Relaxed structures: Hf3CO2

Biaxial strain was applied to Hf3CO2 in the (001) plane. Positive strain is tensile. Indices refer to the conventional cell of the ordered crystal (Immm). On the cubic axes of the simpler crystal in which C and O aren't told apart, (001) is of the type {110}. The atoms and the rest of the lattice relaxed, so that the only stress is the imposed one.

Hf3CO2 (Immm), relaxed in HSE06:
{"group": "Immm", "cell": {"a": 3.202, "b": 4.497, "c": 10.059}, "sites": [["C", "2d", 0, 0.5, 0], ["Hf", "2a", 0, 0, 0], ["Hf", "4i", 0, 0, 0.3514], ["O", "4j", 0, 0.5, 0.323]]}

Hf3CO2 (Immm), relaxed in HISS+SOC:
{"group": "Immm", "cell": {"a": 3.19, "b": 4.476, "c": 10.073}, "sites": [["C", "2d", 0, 0.5, 0], ["Hf", "2a", 0, 0, 0], ["Hf", "4i", 0, 0, 0.3523], ["O", "4j", 0, 0.5, 0.3207]]}

Hf3CO2 (Immm), -2% biaxial strain in the (001) plane, relaxed in r2SCAN:
{"group": "Immm", "cell": {"a": 3.115, "b": 4.412, "c": 10.364}, "sites": [["C", "2d", 0, 0.5, 0], ["Hf", "2a", 0, 0, 0], ["Hf", "4i", 0, 0, 0.3527], ["O", "4j", 0, 0.5, 0.3196]]}

Hf3CO2 (Immm), -2% biaxial strain in the (001) plane, relaxed in PBEsol:
{"group": "Immm", "cell": {"a": 3.132, "b": 4.412, "c": 10.102}, "sites": [["C", "2d", 0, 0.5, 0], ["Hf", "2a", 0, 0, 0], ["Hf", "4i", 0, 0, 0.3498], ["O", "4j", 0, 0.5, 0.3256]]}

Hf3CO2 (Immm), -2% biaxial strain in the (001) plane, relaxed in HISS+SOC:
{"group": "Immm", "cell": {"a": 3.126, "b": 4.387, "c": 10.325}, "sites": [["C", "2d", 0, 0.5, 0], ["Hf", "2a", 0, 0, 0], ["Hf", "4i", 0, 0, 0.3534], ["O", "4j", 0, 0.5, 0.3177]]}

Hf3CO2 (Immm), -1% biaxial strain in the (001) plane, relaxed in r2SCAN:
{"group": "Immm", "cell": {"a": 3.147, "b": 4.457, "c": 10.263}, "sites": [["C", "2d", 0, 0.5, 0], ["Hf", "2a", 0, 0, 0], ["Hf", "4i", 0, 0, 0.3523], ["O", "4j", 0, 0.5, 0.3203]]}

Hf3CO2 (Immm), -1% biaxial strain in the (001) plane, relaxed in PBEsol:
{"group": "Immm", "cell": {"a": 3.164, "b": 4.457, "c": 9.974}, "sites": [["C", "2d", 0, 0.5, 0], ["Hf", "2a", 0, 0, 0], ["Hf", "4i", 0, 0, 0.3486], ["O", "4j", 0, 0.5, 0.3272]]}

Hf3CO2 (Immm), -1% biaxial strain in the (001) plane, relaxed in HISS+SOC:
{"group": "Immm", "cell": {"a": 3.157, "b": 4.432, "c": 10.188}, "sites": [["C", "2d", 0, 0.5, 0], ["Hf", "2a", 0, 0, 0], ["Hf", "4i", 0, 0, 0.3529], ["O", "4j", 0, 0.5, 0.3194]]}

Hf3CO2 (Immm), +1% biaxial strain in the (001) plane, relaxed in r2SCAN:
{"group": "Immm", "cell": {"a": 3.211, "b": 4.547, "c": 10.019}, "sites": [["C", "2d", 0, 0.5, 0], ["Hf", "2a", 0, 0, 0], ["Hf", "4i", 0, 0, 0.3509], ["O", "4j", 0, 0.5, 0.3235]]}

Hf3CO2 (Immm), +1% biaxial strain in the (001) plane, relaxed in PBEsol:
{"group": "Immm", "cell": {"a": 3.228, "b": 4.548, "c": 9.718}, "sites": [["C", "2d", 0, 0.5, 0], ["Hf", "2a", 0, 0, 0], ["Hf", "4i", 0, 0, 0.3461], ["O", "4j", 0, 0.5, 0.3312]]}

Hf3CO2 (Immm), +1% biaxial strain in the (001) plane, relaxed in HISS+SOC:
{"group": "Immm", "cell": {"a": 3.221, "b": 4.521, "c": 9.958}, "sites": [["C", "2d", 0, 0.5, 0], ["Hf", "2a", 0, 0, 0], ["Hf", "4i", 0, 0, 0.3514], ["O", "4j", 0, 0.5, 0.3222]]}

Hf3CO2 (Immm), +2% biaxial strain in the (001) plane, relaxed in r2SCAN (doubtful):
{"group": "Immm", "cell": {"a": 3.242, "b": 4.592, "c": 9.881}, "sites": [["C", "2d", 0, 0.5, 0], ["Hf", "2a", 0, 0, 0], ["Hf", "4i", 0, 0, 0.3498], ["O", "4j", 0, 0.5, 0.3259]]}

Hf3CO2 (Immm), +2% biaxial strain in the (001) plane, relaxed in PBEsol:
{"group": "Immm", "cell": {"a": 3.26, "b": 4.593, "c": 9.602}, "sites": [["C", "2d", 0, 0.5, 0], ["Hf", "2a", 0, 0, 0], ["Hf", "4i", 0, 0, 0.3449], ["O", "4j", 0, 0.5, 0.3336]]}

Hf3CO2 (Immm), +2% biaxial strain in the (001) plane, relaxed in HSE06:
{"group": "Immm", "cell": {"a": 3.266, "b": 4.587, "c": 9.779}, "sites": [["C", "2d", 0, 0.5, 0], ["Hf", "2a", 0, 0, 0], ["Hf", "4i", 0, 0, 0.3488], ["O", "4j", 0, 0.5, 0.3282]]}

Hf3CO2 (Immm), +2% biaxial strain in the (001) plane, relaxed in HISS+SOC:
{"group": "Immm", "cell": {"a": 3.253, "b": 4.566, "c": 9.834}, "sites": [["C", "2d", 0, 0.5, 0], ["Hf", "2a", 0, 0, 0], ["Hf", "4i", 0, 0, 0.3503], ["O", "4j", 0, 0.5, 0.3244]]}

Hf3CO2 (Immm), +2% biaxial strain in the (001) plane, other dimensions held, relaxed in r2SCAN:
{"group": "Immm", "cell": {"a": 3.242, "b": 4.592, "c": 10.15}, "sites": [["C", "2d", 0, 0.5, 0], ["Hf", "2a", 0, 0, 0], ["Hf", "4i", 0, 0, 0.3523], ["O", "4j", 0, 0.5, 0.3221]]}

Hf3CO2 (Immm), +2% biaxial strain in the (001) plane, other dimensions held, relaxed in PBEsol:
{"group": "Immm", "cell": {"a": 3.26, "b": 4.593, "c": 9.849}, "sites": [["C", "2d", 0, 0.5, 0], ["Hf", "2a", 0, 0, 0], ["Hf", "4i", 0, 0, 0.3477], ["O", "4j", 0, 0.5, 0.3309]]}

Hf3CO2 (Immm), +2% biaxial strain in the (001) plane, other dimensions held, relaxed in HISS+SOC:
{"group": "Immm", "cell": {"a": 3.253, "b": 4.566, "c": 10.075}, "sites": [["C", "2d", 0, 0.5, 0], ["Hf", "2a", 0, 0, 0], ["Hf", "4i", 0, 0, 0.3526], ["O", "4j", 0, 0.5, 0.3215]]}
